Computed properties of PtNiRuSi6 (Imm2)

PtNiRuSi6 was built from CoNi2Si6 (Immm; itself made from NiSi2 by substitution) by replacing 50% of the Ni by Ru in an ordered pattern, then replacing Co by Pt.

Method
Structure relaxed by PBEsol in the program VASP. Relaxed separately: the machine-learned potential PET-OMat-S.

Computing times, on virtual CPUs of a shared server
Method | k-points | One run
PBEsol (VASP) | 9×9×9 | 3.2 min on 2 CPUs
r2SCAN (VASP) | 9×9×9 | 3.9 min on 8 CPUs
PET-OMat-S | n/a | under 1 s on 1 CPU
One run is the wall time to compute the 9-atom cell from scratch, at fixed geometry with those k-points, plus any analysis of its bands, orbitals and charges, which differs between methods.

The density of states is a broadened average over interpolated bands, and can be 20% or more from the value at the Fermi level itself. The properties listed below are for a state with no moment on Ni.

Structure
Orthorhombic, Imm2 (No. 44), with a = 3.888 Å, b = 5.683 Å, c = 11.826 Å
Si 4d (0, 0.243, 0.6735), 4d (0, 0.266, 0.3296), 4d (0, 0.232, 0.9972)
Pt 2a (0, 0, 0.4968)
Ru 2a (0, 0, 0.1686)
Ni 2a (0, 0, 0.8340)

Properties
Property | PBEsol | PET-OMat-S
Formation energy (eV/atom) | −0.477 | −0.398
Volume per atom (Å³) | 14.52 | 14.90
Bulk modulus (GPa) | n/a | 152
Density of states at E_F (states/eV per atom) | 0.25 | n/a

It has no band gap in PBEsol.

Stability
At 0 K, PET-OMat-S finds no imaginary vibration in a supercell of 72 atoms.